Computed properties of Cr2NbVO8 (P2/m)

This crystal was built from Ti2NbVO8 (P2/m; itself made from VO2 by substitution) by replacing Ti by Cr.

VASP relaxed the cell in PBEsol, with PBE PAW potentials (O, V_sv, Cr_pv, Nb_sv), a 520 eV cutoff, Gaussian smearing of 0.1 eV. A copy was also relaxed with the machine-learned potential MACE-MPA-0.

Computing times, on virtual CPUs of a shared Intel Xeon server
Method | k-points | One run
PBEsol (VASP) | 7×10×3 | 2.7 min on 8 CPUs
HSE06 (VASP) | 4×6×2 | 33 min on 16 CPUs
MACE-MPA-0 | n/a | under 1 s on 1 CPU
One run is the wall time to compute the 12-atom cell from scratch, at fixed geometry with those k-points, plus any analysis of its bands, orbitals and charges, which differs between methods.

A machine-learned potential finds that this structure, once disturbed, distorts and gains at least 11 meV per atom. The density of states is a broadened average over interpolated bands, and can be 20% or more from the value at the Fermi level itself. The spins were started parallel, and another order may lie lower.

{"space_group": "P2/m (No. 10)", "abc_angstrom": [4.535, 2.949, 9.038], "angles": [90, 90.72, 90], "sites": [["O", "2m", 0.3087, 0, 0.1446], ["O", "2m", 0.3042, 0, 0.6578], ["O", "2n", 0.8097, 0.5, 0.0985], ["O", "2n", 0.2045, 0.5, 0.3979], ["Cr", "2n", 0.5059, 0.5, 0.2361], ["V", "1a", 0, 0, 0], ["Nb", "1c", 0, 0, 0.5]]}

Property | PBEsol | MACE-MPA-0
Formation energy (eV/atom) | −2.337 | n/a
Spin moment per atom (μB) | 0.50 | n/a
Volume per atom (Å³) | 10.07 | 10.80
Bulk modulus (GPa) | n/a | 206
Density of states within 0.4 eV of E_F (states/eV per atom) | 0.33 | n/a

It has no band gap in PBEsol, and the states at the Fermi level are mainly Cr d and V d. PBEsol+DMFT in the program w2dynamics has no result, as it moved more charge than its fixed density allows.

At 0 K, MACE-MPA-0 finds it unstable, with imaginary vibration at the zone centre (down to 187i cm⁻¹).